Orthorhombic Cs2AgCuO4 from first principles

The starting structure is a calculated one from the Open Quantum Materials Database.

The DFT code relaxed the cell in HSE06, with the DFT code's soft PAW datasets, plane waves to 420 eV, Gaussian smearing of 0.02 eV. That geometry also served for r2SCAN+rVV10. A copy was also relaxed with r2SCAN and the machine-learned potential SevenNet-0.

Computing times, on virtual CPUs of a shared AMD EPYC server
Method | k-points | One run
HSE06 | 5×6×6 | 60 s on 4 CPUs
r2SCAN | 5×6×6 | 72 s on 1 CPU
r2SCAN+rVV10 | 5×6×6 | 37 s on 1 CPU
HISS | 3×3×3 | 44 s on 1 CPU
SevenNet-0 | n/a | under 1 s on 1 CPU
PBEsol+DMFT (w2dynamics) | 8×6×8 | not given
One run is the wall time to compute the 8-atom cell from scratch, at fixed geometry with those k-points, plus any analysis of its bands, orbitals and charges, which differs between methods. Semilocal runs correct the energies, forces and stresses of HISS for a coarse k-mesh, and a single run's time leaves them out. DMFT's k-points and times are for primitive cells, which can have fewer atoms, and one run covers its bands and all the iterations of its loop.

The crystal is orthorhombic (Amm2). Its primitive cell in fractional coordinates:
a, b, c = 5.695, 6.752, 6.752 Å; α, β, γ = 46.17°, 90°, 90°
O 0.2646 0.41 0.41
O 0.7354 0.41 0.41
O 0.2714 0.2079 0.2079
O 0.7286 0.2079 0.2079
Cu 0.5 0.3106 0.3106
Ag 0 0.3073 0.3073
Cs 0 0.0028 0.0028
Cs 0.5 0.6207 0.6207

Cs has 6 O at 2.94 to 3.26 Å; Cu has 4 O at 1.82 Å; Ag has 4 O at 1.98 Å.

At 0 K, PBEsol in a DFT program finds no imaginary vibration at the zone centre.

Property | Method and value
Band gap (eV) | HSE06 gives 2.93, r2SCAN gives 1.40, r2SCAN+rVV10 gives 1.39
Formation energy (eV/atom) | HSE06 gives −0.733, r2SCAN gives −0.947, SevenNet-0 gives −0.866
Volume per atom (Å³) | HSE06 gives 23.42, r2SCAN gives 23.19, SevenNet-0 gives 24.25
Bulk modulus (GPa) | SevenNet-0 gives 28
Shear modulus (GPa) | SevenNet-0 gives 11
Debye temperature from elasticity (K) | SevenNet-0 gives 181
Highest TO phonon at Γ (cm⁻¹) | SevenNet-0 gives 612

In HSE06 the gap is indirect. The hybrid HISS in a DFT program disagrees on the band gap, giving 3.67 eV. Dynamical mean-field theory (PBEsol+DMFT in w2dynamics; U = 9.4 eV and J = 0.98 eV on Cu d; a static U of 8 eV on O p) describes the paramagnet at 600 K. Such results depend on U and J, and a gap is typically 0.6 eV off. The paramagnet is an insulator, whose states are 8% Cu d just below the gap and 33% just above. It has a gap of about 1.6 eV and no large unscreened d moment.